Relaxed structures: Mn2Cu3

Biaxial strain was applied to Mn2Cu3 in the (001) plane. Positive strain is tensile. Indices refer to the conventional cell of the ordered crystal (C2/m). On the cubic axes of the simpler crystal in which Mn and Cu aren't told apart, (001) is of the type {311}. The atoms and the rest of the lattice relaxed, so that the only stress is the imposed one.

Mn2Cu3 (C2/m), +1% biaxial strain in the (001) plane, spin-polarized, relaxed in PBEsol (VASP):
{"group": "C2/m", "cell": {"a": 8.605, "b": 2.635, "c": 6.259, "beta": 122.05}, "sites": [["Cu", "2a", 0, 0, 0], ["Cu", "4i", 0.1002, 0.5, 0.3953], ["Mn", "4i", 0.1973, 0, 0.7947]]}

Mn2Cu3 (C2/m), +2% biaxial strain in the (001) plane, spin-polarized, relaxed in PBEsol (VASP):
{"group": "C2/m", "cell": {"a": 8.691, "b": 2.661, "c": 6.271, "beta": 123.32}, "sites": [["Cu", "2a", 0, 0, 0], ["Cu", "4i", 0.1002, 0.5, 0.3943], ["Mn", "4i", 0.1969, 0, 0.7937]]}

Mn2Cu3 (C2/m), +3% biaxial strain in the (001) plane, spin-polarized, relaxed in PBEsol (VASP):
{"group": "C2/m", "cell": {"a": 8.778, "b": 2.687, "c": 6.292, "beta": 124.74}, "sites": [["Cu", "2a", 0, 0, 0], ["Cu", "4i", 0.1002, 0.5, 0.3931], ["Mn", "4i", 0.1963, 0, 0.7927]]}

Mn2Cu3 (C2/m), +3% biaxial strain in the (001) plane, other dimensions held, spin-polarized, relaxed in PBEsol (VASP):
{"group": "C2/m", "cell": {"a": 8.775, "b": 2.687, "c": 6.302, "beta": 121.61}, "sites": [["Cu", "2a", 0, 0, 0], ["Cu", "4i", 0.0998, 0.5, 0.3937], ["Mn", "4i", 0.1959, 0, 0.7906]]}
